Relaxed structures: LuSc3In2F14

In LuSc3In2F14, every Lu atom was replaced by Al or Sb. Each began in the structure of LuSc3In2F14, and the atoms and the lattice relaxed within its symmetry.

LuSc3In2F14 (Imm2), relaxed in optB88-vdW (VASP):
{"group": "Imm2", "cell": {"a": 6.669, "b": 8.268, "c": 10.886}, "sites": [["F", "2a", 0, 0, 0.9982], ["F", "2b", 0, 0.5, 0.0079], ["F", "4c", 0.1808, 0, 0.3525], ["F", "4c", 0.1891, 0.5, 0.3541], ["F", "4c", 0.1901, 0, 0.6489], ["F", "4c", 0.1955, 0.5, 0.642], ["F", "4d", 0, 0.2424, 0.8013], ["F", "4d", 0, 0.2496, 0.1986], ["In", "4d", 0, 0.247, 0.4988], ["Lu", "2b", 0, 0.5, 0.809], ["Sc", "2a", 0, 0, 0.188], ["Sc", "2a", 0, 0, 0.8086], ["Sc", "2b", 0, 0.5, 0.1957]]}

Sc3AlIn2F14 (Imm2), unstable to distortion according to a learned potential, relaxed in PBEsol (GPAW):
{"group": "Imm2", "cell": {"a": 6.422, "b": 7.926, "c": 10.595}, "sites": [["Al", "2b", 0, 0.5, 0.8103], ["F", "2a", 0, 0, 0.0015], ["F", "2b", 0, 0.5, 0.9892], ["F", "4c", 0.1816, 0.5, 0.6528], ["F", "4c", 0.1869, 0, 0.6436], ["F", "4c", 0.1893, 0.5, 0.3517], ["F", "4c", 0.2013, 0, 0.3542], ["F", "4d", 0, 0.2508, 0.1967], ["F", "4d", 0, 0.2663, 0.804], ["In", "4d", 0, 0.2563, 0.5021], ["Sc", "2a", 0, 0, 0.1962], ["Sc", "2a", 0, 0, 0.8089], ["Sc", "2b", 0, 0.5, 0.1838]]}

Sc3SbIn2F14 (Imm2), relaxed in PBEsol (GPAW):
{"group": "Imm2", "cell": {"a": 6.678, "b": 8.269, "c": 10.853}, "sites": [["F", "2a", 0, 0, 0.9962], ["F", "2b", 0, 0.5, 0.0127], ["F", "4c", 0.1761, 0, 0.3515], ["F", "4c", 0.1888, 0.5, 0.3553], ["F", "4c", 0.1909, 0, 0.6512], ["F", "4c", 0.2009, 0.5, 0.6371], ["F", "4d", 0, 0.2389, 0.7983], ["F", "4d", 0, 0.2494, 0.1998], ["In", "4d", 0, 0.2481, 0.5], ["Sb", "2b", 0, 0.5, 0.8108], ["Sc", "2a", 0, 0, 0.186], ["Sc", "2a", 0, 0, 0.808], ["Sc", "2b", 0, 0.5, 0.2]]}

Sc3SbIn2F14 (Imm2), relaxed in optB88-vdW (VASP):
{"group": "Imm2", "cell": {"a": 6.718, "b": 8.332, "c": 10.969}, "sites": [["F", "2a", 0, 0, 0.996], ["F", "2b", 0, 0.5, 0.012], ["F", "4c", 0.1764, 0, 0.3511], ["F", "4c", 0.1886, 0.5, 0.3548], ["F", "4c", 0.191, 0, 0.6511], ["F", "4c", 0.201, 0.5, 0.6367], ["F", "4d", 0, 0.2389, 0.8011], ["F", "4d", 0, 0.2496, 0.1984], ["In", "4d", 0, 0.249, 0.5003], ["Sb", "2b", 0, 0.5, 0.8119], ["Sc", "2a", 0, 0, 0.1852], ["Sc", "2a", 0, 0, 0.8084], ["Sc", "2b", 0, 0.5, 0.1993]]}
